Relaxed structures: Ba2In2O5

One point defect at a time was put into Ba2In2O5: O vacancy (site 2 of 4); O vacancy (site 4 of 4); H interstitial. The perfect cell has 36 atoms. Its lattice was held, and the atoms relaxed.

A neutral O vacancy (site 2 of 4) in Ba2In2O5 (Pmm2), 36-atom cell, relaxed in r2SCAN:
{"group": "Amm2", "cell": {"a": 8.627, "b": 16.48, "c": 8.504}, "sites": [["Ba", "4c", 0.2127, 0, 0], ["Ba", "4c", 0.2198, 0, 0.4984], ["Ba", "8f", 0.2172, 0.2489, 0.4996], ["In", "4d", 0, 0.1249, 0.7439], ["In", "4d", 0, 0.1252, 0.2438], ["In", "4e", 0.5, 0.1217, 0.2732], ["In", "4e", 0.5, 0.1337, 0.8015], ["O", "2a", 0, 0, 0.2465], ["O", "2a", 0, 0, 0.753], ["O", "2b", 0.5, 0, 0.3724], ["O", "4d", 0, 0.1244, 0.9932], ["O", "4d", 0, 0.1244, 0.4939], ["O", "4d", 0, 0.2499, 0.7517], ["O", "4e", 0.5, 0.2416, 0.3781], ["O", "8f", 0.2683, 0.1238, 0.22], ["O", "8f", 0.2731, 0.1239, 0.7248]]}

A neutral O vacancy (site 2 of 4) in Ba2In2O5 (Pmm2), 36-atom cell, relaxed in PBEsol:
{"group": "Amm2", "cell": {"a": 8.547, "b": 16.428, "c": 8.484}, "sites": [["Ba", "4c", 0.2124, 0, 0.0006], ["Ba", "4c", 0.2193, 0, 0.5], ["Ba", "8f", 0.2163, 0.249, 0.501], ["In", "4d", 0, 0.125, 0.7443], ["In", "4d", 0, 0.1251, 0.244], ["In", "4e", 0.5, 0.1214, 0.2739], ["In", "4e", 0.5, 0.1348, 0.802], ["O", "2a", 0, 0, 0.248], ["O", "2a", 0, 0, 0.7556], ["O", "2b", 0.5, 0, 0.3765], ["O", "4d", 0, 0.1241, 0.9936], ["O", "4d", 0, 0.1243, 0.4942], ["O", "4d", 0, 0.2499, 0.7543], ["O", "4e", 0.5, 0.2407, 0.3835], ["O", "8f", 0.2681, 0.1238, 0.2138], ["O", "8f", 0.2728, 0.1235, 0.7213]]}

A neutral O vacancy (site 4 of 4) in Ba2In2O5 (Pmm2), 36-atom cell, relaxed in r2SCAN:
35
Lattice="0 0 8.5045 0 -8.6269 0 8.2399 0 4.2522" pbc="T T T"
Ba 0.021 -6.73 0.044
Ba 0 -1.924 0.025
O 2.007 -6.3 1.879
O 2.079 -2.316 1.875
In 2.086 -0.013 2.063
O 0.006 -0.017 2.16
In 2.058 -4.31 2.417
O 0.02 -4.296 3.202
O 3.983 -4.326 3.304
O 6.18 -8.604 4.209
Ba 0.067 -6.76 4.169
Ba 0.023 -1.884 4.208
O 2.077 -0.022 4.187
Ba 4.099 -6.73 4.296
Ba 4.12 -1.924 4.277
O 2.113 -6.3 6.131
O 2.041 -2.316 6.127
O 6.18 -6.287 6.201
O 6.18 -2.333 6.227
In 6.18 -8.618 6.344
In 2.034 -0.013 6.315
O 4.114 -0.017 6.413
In 2.062 -4.31 6.669
In 6.18 -4.317 6.731
O 4.1 -4.296 7.455
O 0.137 -4.326 7.556
Ba 4.053 -6.76 8.422
O 2.043 -0.022 8.439
O 6.18 -8.53 8.49
Ba 4.097 -1.884 8.461
O 6.18 -2.336 10.48
O 4.157 -8.463 10.619
O 8.203 -8.463 10.619
In 6.18 -0.222 10.601
In 6.18 -4.408 10.693

A neutral O vacancy (site 4 of 4) in Ba2In2O5 (Pmm2), 36-atom cell, relaxed in PBEsol:
35
Lattice="0 0 8.4838 0 -8.5472 0 8.2141 0 4.2419" pbc="T T T"
Ba 0.014 -6.671 0.053
O 1.983 -6.247 1.844
O 2.07 -2.296 1.827
In 2.082 -0.016 2.06
O 0.007 -0.025 2.176
In 2.055 -4.272 2.419
O 0.02 -4.256 3.237
O 3.982 -4.289 3.298
O 6.161 -8.543 4.203
Ba 0.078 -6.705 4.164
Ba 0.019 -1.863 4.209
O 2.077 -0.028 4.179
Ba 4.093 -6.671 4.294
Ba 4.109 -1.905 4.28
Ba 8.212 -1.905 4.28
O 2.124 -6.247 6.085
O 6.161 -6.231 6.142
O 2.037 -2.296 6.069
O 6.161 -2.311 6.185
In 6.161 -8.536 6.335
In 2.026 -0.016 6.302
O 4.1 -0.025 6.418
In 2.053 -4.272 6.661
In 6.161 -4.281 6.736
O 0.125 -4.289 7.54
O 4.087 -4.256 7.479
Ba 4.029 -6.705 8.406
O 2.03 -0.028 8.421
O 6.161 -8.413 8.474
Ba 4.088 -1.863 8.45
O 6.161 -2.317 10.38
O 4.146 -8.354 10.608
O 8.175 -8.354 10.608
In 6.161 -0.213 10.576
In 6.161 -4.385 10.662

A neutral H interstitial in Ba2In2O5 (Pmm2), 36-atom cell, spin-polarized, relaxed in r2SCAN:
37
Lattice="0 0 8.5045 0 -8.6269 0 8.2399 0 4.2522" pbc="T T T"
In 2.705 -4.313 1.95
O 2.014 -6.246 2.125
O 2.014 -2.381 2.125
O 0.084 0 2.07
In 2.138 0 2.068
H 0.327 -4.313 2.747
O 4.405 -4.313 3.192
O 6.247 0 4.129
Ba 0.113 -6.786 4.208
Ba 4.178 -6.741 4.192
Ba 4.178 -1.886 4.192
Ba 0.113 -1.84 4.208
O 2.167 0 4.185
O 6.254 -6.309 6.044
O 6.254 -2.318 6.044
O 2.178 -6.253 6.137
O 2.178 -2.374 6.137
In 2.143 0 6.305
In 6.259 0 6.26
O 0.093 0 6.367
O 4.196 0 6.356
In 6.031 -4.313 6.591
In 1.954 -4.313 6.766
O 7.908 -4.313 7.709
Ba 4.211 -6.788 8.418
O 3.228 -4.313 8.442
Ba 4.211 -1.839 8.418
O 2.154 0 8.44
O 6.293 0 8.384
Ba 0.07 -6.767 8.478
Ba 0.07 -1.86 8.478
O 6.271 -6.3 10.281
O 6.271 -2.327 10.281
O 4.194 0 10.536
In 6.265 0 10.514
In 6.326 -4.313 10.791
O 8.203 -4.313 11.786

A neutral H interstitial in Ba2In2O5 (Pmm2), 36-atom cell, spin-polarized, relaxed in PBEsol:
37
Lattice="0 0 8.4838 0 -8.5472 0 8.2141 0 4.2419" pbc="T T T"
In 2.727 -4.274 1.918
O 1.981 -6.186 2.093
O 1.981 -2.361 2.093
O 0.077 0 2.08
In 2.128 0 2.064
H 0.359 -4.274 2.72
O 4.39 -4.274 3.212
O 6.219 0 4.125
Ba 0.114 -6.724 4.205
Ba 4.153 -6.683 4.193
Ba 4.153 -1.864 4.193
Ba 0.114 -1.823 4.205
O 2.156 0 4.177
O 6.193 -6.256 6.018
O 6.193 -2.291 6.018
O 2.171 -6.201 6.097
O 2.171 -2.346 6.097
In 6.232 0 6.25
In 2.129 0 6.295
O 0.088 0 6.378
O 4.176 0 6.357
In 6.012 -4.274 6.594
In 1.959 -4.274 6.759
O 7.904 -4.274 7.68
Ba 4.202 -6.745 8.402
O 3.319 -4.274 8.387
Ba 4.202 -1.803 8.402
O 2.143 0 8.424
O 6.28 0 8.369
Ba 0.062 -6.711 8.472
Ba 0.062 -1.836 8.472
O 6.254 -6.244 10.221
O 6.254 -2.303 10.221
O 4.178 0 10.521
In 6.244 0 10.494
In 6.311 -4.274 10.778
O 8.188 -4.274 11.798
